Relaxed structures: W2TiMoSi4

In W2TiMoSi4, one W atom in 8 (site 3 of 4) was replaced by Cr, Zr or Nb. All runs used one cell of 32 atoms, in which the atoms and the lattice relaxed.

W2TiMoSi4 (Pmm2), relaxed in r2SCAN:
{"group": "Pmm2", "cell": {"a": 3.152, "b": 7.365, "c": 10.185}, "sites": [["Mo", "1a", 0, 0, 0.517], ["Mo", "1b", 0, 0.5, 0.5121], ["Si", "2g", 0, 0.2475, 0.185], ["Si", "2g", 0, 0.2592, 0.6867], ["Si", "2h", 0.5, 0.2435, 0.9344], ["Si", "2h", 0.5, 0.2494, 0.4386], ["Ti", "1b", 0, 0.5, 0.0128], ["Ti", "1c", 0.5, 0, 0.7563], ["W", "1a", 0, 0, 0.0112], ["W", "1c", 0.5, 0, 0.2664], ["W", "1d", 0.5, 0.5, 0.2609], ["W", "1d", 0.5, 0.5, 0.768]]}

W2TiMoSi4 (Pmm2), relaxed in PBEsol:
{"group": "Pmm2", "cell": {"a": 3.087, "b": 7.515, "c": 10.003}, "sites": [["Mo", "1a", 0, 0, 0.5167], ["Mo", "1b", 0, 0.5, 0.5117], ["Si", "2g", 0, 0.2481, 0.1851], ["Si", "2g", 0, 0.2575, 0.6852], ["Si", "2h", 0.5, 0.2449, 0.9339], ["Si", "2h", 0.5, 0.2493, 0.4393], ["Ti", "1b", 0, 0.5, 0.0136], ["Ti", "1c", 0.5, 0, 0.7572], ["W", "1a", 0, 0, 0.0115], ["W", "1c", 0.5, 0, 0.2671], ["W", "1d", 0.5, 0.5, 0.2621], ["W", "1d", 0.5, 0.5, 0.7668]]}

W2TiMoSi4 (Pmm2), relaxed in HSEsol:
{"group": "Pmm2", "cell": {"a": 3.131, "b": 7.287, "c": 10.1}, "sites": [["Mo", "1a", 0, 0, 0.5176], ["Mo", "1b", 0, 0.5, 0.5126], ["Si", "2g", 0, 0.2473, 0.1847], ["Si", "2g", 0, 0.2586, 0.6868], ["Si", "2h", 0.5, 0.2441, 0.9349], ["Si", "2h", 0.5, 0.2494, 0.4388], ["Ti", "1b", 0, 0.5, 0.0122], ["Ti", "1c", 0.5, 0, 0.7564], ["W", "1a", 0, 0, 0.0104], ["W", "1c", 0.5, 0, 0.2661], ["W", "1d", 0.5, 0.5, 0.2603], ["W", "1d", 0.5, 0.5, 0.7682]]}

W2TiMoSi4 (Pmm2), relaxed in HSE06:
{"group": "Pmm2", "cell": {"a": 3.156, "b": 7.293, "c": 10.181}, "sites": [["Mo", "1a", 0, 0, 0.5177], ["Mo", "1b", 0, 0.5, 0.5125], ["Si", "2g", 0, 0.2471, 0.1849], ["Si", "2g", 0, 0.2591, 0.6866], ["Si", "2h", 0.5, 0.2437, 0.9348], ["Si", "2h", 0.5, 0.2494, 0.4387], ["Ti", "1b", 0, 0.5, 0.0122], ["Ti", "1c", 0.5, 0, 0.7562], ["W", "1a", 0, 0, 0.0106], ["W", "1c", 0.5, 0, 0.2662], ["W", "1d", 0.5, 0.5, 0.2602], ["W", "1d", 0.5, 0.5, 0.7683]]}

Cr substituting for W (site 3 of 4) in W2TiMoSi4 (Pmm2), 1 in 8, relaxed in r2SCAN:
32
Lattice="6.2326 0 0 0 -7.4407 0 -3.1163 0 -10.0621" pbc="T T T"
Si -1.558 -5.618 -9.417
Si 1.558 -5.625 -9.41
Si -1.558 -1.822 -9.417
Si 1.558 -1.816 -9.41
W -1.558 -3.72 -7.721
W 1.558 -3.72 -7.724
Ti -1.558 0 -7.624
Ti 1.558 0 -7.609
Si -0.005 -5.511 -6.891
Si 3.121 -5.511 -6.891
Si -0.005 -1.929 -6.891
Si 3.121 -1.929 -6.891
Mo -0.008 0 -5.185
Mo 3.124 0 -5.185
Mo -0.003 -3.72 -5.126
Mo 3.119 -3.72 -5.126
Si 1.558 -5.588 -4.401
Si 4.674 -5.549 -4.354
Si 1.558 -1.853 -4.401
Si 4.674 -1.892 -4.354
W 1.558 0 -2.666
W 4.674 0 -2.692
W 1.558 -3.72 -2.607
Cr 4.674 -3.72 -2.631
Si -0.061 -5.567 -1.903
Si 3.177 -5.567 -1.903
Si -0.061 -1.874 -1.903
Si 3.177 -1.874 -1.903
Ti -0.004 -3.72 -0.161
Ti 3.12 -3.72 -0.161
W -0.003 0 -0.133
W 3.119 0 -0.133

Cr substituting for W (site 3 of 4) in W2TiMoSi4 (Pmm2), 1 in 8, relaxed in PBEsol:
32
Lattice="6.1271 0 0 0 -7.5604 0 -3.0636 0 -9.8978" pbc="T T T"
Si -1.532 -5.701 -9.268
Si -1.532 -1.86 -9.268
Si 1.532 -5.707 -9.249
Si 1.532 -1.854 -9.249
W -1.532 -3.78 -7.59
W 1.532 -3.78 -7.589
Ti -1.532 0 -7.51
Ti 1.532 0 -7.494
Si -0.006 -5.612 -6.771
Si 3.07 -5.612 -6.771
Si -0.006 -1.949 -6.771
Si 3.07 -1.949 -6.771
Mo -0.007 0 -5.099
Mo 3.071 0 -5.099
Mo -0.002 -3.78 -5.042
Mo 3.066 -3.78 -5.042
Si 1.532 -5.677 -4.339
Si 4.595 -5.639 -4.285
Si 1.532 -1.883 -4.339
Si 4.595 -1.921 -4.285
W 1.532 -3.78 -2.571
Cr 4.595 -3.78 -2.59
W 1.532 0 -2.624
W 4.595 0 -2.643
Si -0.063 -5.651 -1.872
Si 3.127 -5.651 -1.872
Si -0.063 -1.909 -1.872
Si 3.127 -1.909 -1.872
Ti -0.006 -3.78 -0.16
Ti 3.069 -3.78 -0.16
W -0.003 0 -0.131
W 3.066 0 -0.131

Cr substituting for W (site 3 of 4) in W2TiMoSi4 (Pmm2), 1 in 8, relaxed in HSEsol:
32
Lattice="6.1932 0 0 0 -7.3465 0 -3.0966 0 -9.9857" pbc="T T T"
Si 1.548 -5.548 -9.354
Si 1.548 -1.799 -9.354
Si -1.548 -5.541 -9.342
Si -1.548 -1.806 -9.342
W -1.548 -3.673 -7.653
W 1.548 -3.673 -7.675
Ti -1.548 0 -7.565
Ti 1.548 0 -7.548
Si -0.004 -5.445 -6.84
Si 3.101 -5.445 -6.84
Si -0.004 -1.902 -6.84
Si 3.101 -1.902 -6.84
Mo -0.006 0 -5.151
Mo 3.103 0 -5.151
Mo 0.002 -3.673 -5.093
Mo 3.094 -3.673 -5.093
Si 1.548 -5.518 -4.368
Si 1.548 -1.829 -4.368
Si 4.645 -5.471 -4.329
Si 4.645 -1.876 -4.329
W 4.645 0 -2.67
W 1.548 -3.673 -2.572
Cr 4.645 -3.673 -2.619
W 1.548 0 -2.643
Si -0.062 -5.493 -1.883
Si 3.159 -5.493 -1.883
Si -0.062 -1.853 -1.883
Si 3.159 -1.853 -1.883
Ti 0.005 -3.673 -0.153
Ti 3.092 -3.673 -0.153
W -0.003 0 -0.122
W 3.1 0 -0.122

Cr substituting for W (site 3 of 4) in W2TiMoSi4 (Pmm2), 1 in 8, relaxed in HSE06:
32
Lattice="6.2814 0 0 0 -7.2972 0 -3.1407 0 -10.1203" pbc="T T T"
Si -1.57 -5.509 -9.462
Si 1.57 -5.513 -9.492
Si -1.57 -1.788 -9.462
Si 1.57 -1.784 -9.492
W -1.57 -3.649 -7.756
W 1.57 -3.649 -7.784
Ti -1.57 0 -7.663
Ti 1.57 0 -7.656
Si -0.002 -5.405 -6.937
Si 3.143 -5.405 -6.937
Si -0.002 -1.892 -6.937
Si 3.143 -1.892 -6.937
Mo 0.004 -3.649 -5.165
Mo 3.137 -3.649 -5.165
Mo -0.005 0 -5.225
Mo 3.145 0 -5.225
Si 1.57 -5.482 -4.42
Si 4.711 -5.44 -4.389
Si 4.711 -1.858 -4.389
Si 1.57 -1.815 -4.42
Cr 4.711 -3.649 -2.655
W 1.57 0 -2.674
W 4.711 0 -2.702
W 1.57 -3.649 -2.598
Si -0.06 -5.461 -1.906
Si 3.201 -5.461 -1.906
Si -0.06 -1.836 -1.906
Si 3.201 -1.836 -1.906
Ti 0.01 -3.649 -0.148
Ti 3.13 -3.649 -0.148
W -0.002 0 -0.123
W 3.143 0 -0.123

Zr substituting for W (site 3 of 4) in W2TiMoSi4 (Pmm2), 1 in 8, relaxed in r2SCAN:
32
Lattice="6.2946 0 0 0 -7.5558 0 -3.1473 0 -10.042" pbc="T T T"
Si 1.574 -5.67 -9.492
Si 1.574 -1.886 -9.492
Si -1.574 -5.718 -9.323
Si -1.574 -1.837 -9.323
W -1.574 -3.778 -7.678
W 1.574 -3.778 -7.696
Ti 1.574 0 -7.641
Ti -1.574 0 -7.528
Si 0.022 -5.606 -6.908
Si 3.125 -5.606 -6.908
Si 0.022 -1.95 -6.908
Si 3.125 -1.95 -6.908
Mo 0.023 -3.778 -5.165
Mo 3.124 -3.778 -5.165
Mo 0.03 0 -5.214
Mo 3.117 0 -5.214
Si 4.721 -5.735 -4.512
Si 4.721 -1.821 -4.512
Si 1.574 -5.639 -4.372
Si 1.574 -1.916 -4.372
W 1.574 0 -2.671
W 4.721 0 -2.675
W 1.574 -3.778 -2.58
Zr 4.721 -3.778 -2.624
Si 0.048 -5.758 -1.829
Si 3.099 -5.758 -1.829
Si 0.048 -1.798 -1.829
Si 3.099 -1.798 -1.829
Ti 0.036 -3.778 -0.107
Ti 3.112 -3.778 -0.107
W 0.014 0 -0.053
W 3.133 0 -0.053

Zr substituting for W (site 3 of 4) in W2TiMoSi4 (Pmm2), 1 in 8, relaxed in PBEsol:
32
Lattice="6.1861 0 0 0 -7.6715 0 -3.0931 0 -9.8801" pbc="T T T"
Si 1.547 -5.755 -9.326
Si 1.547 -1.916 -9.326
Si -1.547 -5.8 -9.172
Si -1.547 -1.871 -9.172
W -1.547 -3.836 -7.552
W 1.547 -3.836 -7.568
Ti 1.547 0 -7.525
Ti -1.547 0 -7.422
Si 0.023 -5.703 -6.788
Si 3.07 -5.703 -6.788
Si 0.023 -1.969 -6.788
Si 3.07 -1.969 -6.788
Mo 0.023 -3.836 -5.085
Mo 3.07 -3.836 -5.085
Mo 0.027 0 -5.123
Mo 3.066 0 -5.123
Si 4.64 -5.813 -4.437
Si 4.64 -1.859 -4.437
Si 1.547 -5.732 -4.301
Si 1.547 -1.939 -4.301
Zr 4.64 -3.836 -2.587
W 1.547 0 -2.623
W 4.64 0 -2.632
W 1.547 -3.836 -2.546
Si 0.054 -5.832 -1.807
Si 3.039 -5.832 -1.807
Si 0.054 -1.84 -1.807
Si 3.039 -1.84 -1.807
Ti 0.035 -3.836 -0.108
Ti 3.058 -3.836 -0.108
W 0.013 0 -0.06
W 3.08 0 -0.06

Zr substituting for W (site 3 of 4) in W2TiMoSi4 (Pmm2), 1 in 8, relaxed in HSEsol:
32
Lattice="6.2301 0 0 0 -7.5041 0 -3.115 0 -9.9356" pbc="T T T"
Si 1.558 -5.626 -9.396
Si 1.558 -1.878 -9.396
Si -1.558 -5.672 -9.231
Si -1.558 -1.832 -9.231
W -1.558 -3.752 -7.598
W 1.558 -3.752 -7.615
Ti 1.558 0 -7.553
Ti -1.558 0 -7.441
Si 0.021 -5.571 -6.833
Si 3.094 -5.571 -6.833
Si 0.021 -1.933 -6.833
Si 3.094 -1.933 -6.833
Mo 0.028 0 -5.163
Mo 3.087 0 -5.163
Mo 0.021 -3.752 -5.11
Mo 3.094 -3.752 -5.11
Si 4.673 -5.694 -4.46
Si 4.673 -1.81 -4.46
Si 1.558 -5.595 -4.333
Si 1.558 -1.909 -4.333
Zr 4.673 -3.752 -2.596
W 1.558 0 -2.646
W 4.673 0 -2.643
W 1.558 -3.752 -2.542
Si 0.045 -5.723 -1.814
Si 3.07 -5.723 -1.814
Si 0.045 -1.781 -1.814
Si 3.07 -1.781 -1.814
Ti 0.035 -3.752 -0.105
Ti 3.08 -3.752 -0.105
W 0.014 0 -0.042
W 3.101 0 -0.042

Zr substituting for W (site 3 of 4) in W2TiMoSi4 (Pmm2), 1 in 8, relaxed in HSE06:
32
Lattice="6.2944 0 0 0 -7.4812 0 -3.1472 0 -10.0503" pbc="T T T"
Si 1.574 -5.608 -9.509
Si 1.574 -1.873 -9.509
Si -1.574 -5.656 -9.34
Si -1.574 -1.825 -9.34
W -1.574 -3.741 -7.687
W 1.574 -3.741 -7.706
Ti 1.574 0 -7.642
Ti -1.574 0 -7.525
Si 0.021 -5.551 -6.915
Si 3.126 -5.551 -6.915
Si 0.021 -1.93 -6.915
Si 3.126 -1.93 -6.915
Mo 0.02 -3.741 -5.172
Mo 3.128 -3.741 -5.172
Mo 0.027 0 -5.224
Mo 3.121 0 -5.224
Si 4.721 -5.681 -4.506
Si 4.721 -1.8 -4.506
Si 1.574 -5.576 -4.382
Si 1.574 -1.905 -4.382
W 1.574 0 -2.674
W 4.721 0 -2.672
W 1.574 -3.741 -2.57
Zr 4.721 -3.741 -2.626
Si 0.043 -5.709 -1.831
Si 3.104 -5.709 -1.831
Si 0.043 -1.773 -1.831
Si 3.104 -1.773 -1.831
Ti 0.036 -3.741 -0.104
Ti 3.111 -3.741 -0.104
W 0.015 0 -0.044
W 3.133 0 -0.044

Nb substituting for W (site 3 of 4) in W2TiMoSi4 (Pmm2), 1 in 8, relaxed in r2SCAN:
32
Lattice="6.2905 0 0 0 -7.4778 0 -3.1452 0 -10.0788" pbc="T T T"
Si 1.573 -5.635 -9.463
Si 1.573 -1.843 -9.463
Si -1.573 -5.658 -9.395
Si -1.573 -1.82 -9.395
W -1.573 -3.739 -7.724
W 1.573 -3.739 -7.731
Ti -1.573 0 -7.589
Ti 1.573 0 -7.643
Si 0.01 -5.544 -6.925
Si 3.135 -5.544 -6.925
Si 0.01 -1.934 -6.925
Si 3.135 -1.934 -6.925
Mo 0.008 -3.739 -5.169
Mo 3.137 -3.739 -5.169
Mo 0.012 0 -5.223
Mo 3.134 0 -5.223
Si 4.718 -5.64 -4.462
Si 4.718 -1.838 -4.462
Si 1.573 -5.601 -4.411
Si 1.573 -1.876 -4.411
W 1.573 0 -2.682
W 4.718 0 -2.685
W 1.573 -3.739 -2.617
Nb 4.718 -3.739 -2.627
Si 0.02 -5.658 -1.856
Si 3.126 -5.658 -1.856
Si 0.02 -1.819 -1.856
Si 3.126 -1.819 -1.856
Ti 0.015 -3.739 -0.119
Ti 3.131 -3.739 -0.119
W 0.007 0 -0.084
W 3.138 0 -0.084

Nb substituting for W (site 3 of 4) in W2TiMoSi4 (Pmm2), 1 in 8, relaxed in PBEsol:
32
Lattice="6.1862 0 0 0 -7.5819 0 -3.0931 0 -9.9333" pbc="T T T"
Si -1.547 -5.73 -9.255
Si 1.547 -5.709 -9.318
Si -1.547 -1.852 -9.255
Si 1.547 -1.873 -9.318
W -1.547 -3.791 -7.606
W 1.547 -3.791 -7.611
Ti -1.547 0 -7.492
Ti 1.547 0 -7.54
Si 0.009 -5.633 -6.817
Si 3.084 -5.633 -6.817
Si 0.009 -1.949 -6.817
Si 3.084 -1.949 -6.817
Mo 0.008 -3.791 -5.094
Mo 3.085 -3.791 -5.094
Mo 0.011 0 -5.143
Mo 3.083 0 -5.143
Si 1.547 -5.682 -4.351
Si 4.64 -5.715 -4.403
Si 1.547 -1.9 -4.351
Si 4.64 -1.867 -4.403
W 1.547 -3.791 -2.59
Nb 4.64 -3.791 -2.598
W 1.547 0 -2.645
W 4.64 0 -2.646
Si 0.023 -5.728 -1.831
Si 3.07 -5.728 -1.831
Si 0.023 -1.854 -1.831
Si 3.07 -1.854 -1.831
Ti 0.015 -3.791 -0.122
Ti 3.079 -3.791 -0.122
W 0.006 0 -0.088
W 3.087 0 -0.088

Nb substituting for W (site 3 of 4) in W2TiMoSi4 (Pmm2), 1 in 8, relaxed in HSEsol:
32
Lattice="6.24 0 0 0 -7.4116 0 -3.12 0 -9.9773" pbc="T T T"
Si 1.56 -5.579 -9.372
Si 1.56 -1.833 -9.372
Si -1.56 -5.601 -9.311
Si -1.56 -1.811 -9.311
W 1.56 -3.706 -7.654
W -1.56 -3.706 -7.65
Ti 1.56 0 -7.562
Ti -1.56 0 -7.509
Si 0.01 -5.497 -6.856
Si 3.11 -5.497 -6.856
Si 0.01 -1.914 -6.856
Si 3.11 -1.914 -6.856
Mo 0.01 0 -5.176
Mo 3.11 0 -5.176
Mo 0.006 -3.706 -5.118
Mo 3.114 -3.706 -5.118
Si 4.68 -5.587 -4.413
Si 1.56 -5.549 -4.372
Si 1.56 -1.862 -4.372
Si 4.68 -1.824 -4.413
W 1.56 0 -2.653
W 4.68 0 -2.654
W 1.56 -3.706 -2.583
Nb 4.68 -3.706 -2.592
Si 0.017 -5.612 -1.839
Si 3.103 -5.612 -1.839
Si 0.017 -1.799 -1.839
Si 3.103 -1.799 -1.839
Ti 0.013 -3.706 -0.115
Ti 3.107 -3.706 -0.115
W 0.007 0 -0.072
W 3.113 0 -0.072

Nb substituting for W (site 3 of 4) in W2TiMoSi4 (Pmm2), 1 in 8, relaxed in HSE06:
32
Lattice="6.3281 0 0 0 -7.352 0 -3.1641 0 -10.1187" pbc="T T T"
Si 1.582 -5.534 -9.511
Si 1.582 -1.818 -9.511
Si -1.582 -5.558 -9.449
Si -1.582 -1.794 -9.449
W -1.582 -3.676 -7.763
W 1.582 -3.676 -7.767
Ti 1.582 0 -7.672
Ti -1.582 0 -7.616
Si 0.01 -5.451 -6.96
Si 3.154 -5.451 -6.96
Si 0.01 -1.901 -6.96
Si 3.154 -1.901 -6.96
Mo 0.009 0 -5.251
Mo 3.155 0 -5.251
Mo 0.006 -3.676 -5.195
Mo 3.158 -3.676 -5.195
Si 4.746 -5.542 -4.466
Si 4.746 -1.81 -4.466
Si 1.582 -5.505 -4.428
Si 1.582 -1.847 -4.428
W 1.582 0 -2.684
W 4.746 0 -2.687
W 1.582 -3.676 -2.615
Nb 4.746 -3.676 -2.623
Si 0.015 -5.567 -1.862
Si 3.149 -5.567 -1.862
Si 0.015 -1.785 -1.862
Si 3.149 -1.785 -1.862
Ti 0.013 -3.676 -0.109
Ti 3.151 -3.676 -0.109
W 0.006 0 -0.076
W 3.158 0 -0.076
